Orthorhombic CoCuAg8 from first principles

This crystal was derived from CoPt4 (I4/mmm) by replacing 50% of the Co by Cu in an ordered pattern, then replacing Pt by Ag.

The DFT code relaxed the cell in r2SCAN, with the DFT code's soft PAW datasets, plane waves to 500 eV, Gaussian smearing of 0.1 eV. A copy was also relaxed with the hybrid HSE06 and PBEsol.

Computing times, on virtual CPUs of a shared AMD EPYC server
Method | k-points | One run
r2SCAN | 8×7×7 | 2.7 min on 2 CPUs
PBEsol | 8×7×7 | 99 s on 2 CPUs
r2SCAN+rVV10 | 8×7×7 | 96 s on 2 CPUs
HSE06 | 8×7×7 | 81 s on 16 CPUs
HSEsol | 8×7×7 | 72 s on 16 CPUs
PBEsol+DMFT (w2dynamics) | 8×10×10 | not given
One run is the wall time to compute the 10-atom cell from scratch, at fixed geometry with those k-points, plus any analysis of its bands, orbitals and charges, which differs between methods. DMFT's k-points and times are for primitive cells, which can have fewer atoms, and one run covers its bands and all the iterations of its loop.

r2SCAN tends to overstate a metal's moments. HSE06 tends to make a metal's bands too wide and its moments too large, so a GGA is often nearer to measurement. The density of states is a broadened average over interpolated bands, and can be 20% or more from the value at the Fermi level itself. Bulk CoCuAg8 was computed with parallel spins. At its relaxed geometry under PBEsol, the lower of two antiparallel starts ends about 25 meV per magnetic atom lower, so the moment, gap and stability given are not the ground state's. That test may not hold for r2SCAN, which finds much larger moments.

The crystal is orthorhombic (Cmmm). Its primitive cell in fractional coordinates:
a, b, c = 4.041, 4.052, 10.114 Å; α, β, γ = 78.44°, 90°, 90°
Cu 0 0 0
Co 0.5 0.5 0
Ag 0 0.8029 0.3942
Ag 0.5 0.3032 0.3936
Ag 0.5 0.6968 0.6064
Ag 0 0.1971 0.6058
Ag 0 0.5908 0.8184
Ag 0.5 0.0908 0.8184
Ag 0.5 0.9092 0.1816
Ag 0 0.4092 0.1816

Property | r2SCAN | HSE06 | PBEsol
Formation energy (eV/atom) | 0.116 | 0.039 | 0.149
Spin moment per atom (μB) | 0.20 | 0.21 | 0.13
Volume per atom (Å³) | 16.23 | 16.74 | 15.55
Bulk modulus (GPa) | n/a | n/a | 128
Density of states at E_F (states/eV per atom) | 0.27 | 0.24 | 0.53

It has no band gap in r2SCAN. It has none in HSE06 or HSEsol either. The machine-learned potential PET-OMat-S disagrees on the bulk modulus, giving 93 GPa. Dynamical mean-field theory (PBEsol+DMFT in w2dynamics; U = 7.3 eV and J = 0.88 eV on Co d) describes the paramagnet at 600 K. Such results depend on U and J. The paramagnet is a bad metal, in which d electrons of Co scatter too strongly to form quasiparticles, so it has no mass enhancement. It has unscreened d moments of up to 1.9 μB.

At 0 K, r2SCAN finds no imaginary vibration at the zone centre. In r2SCAN it is unstable against its elements.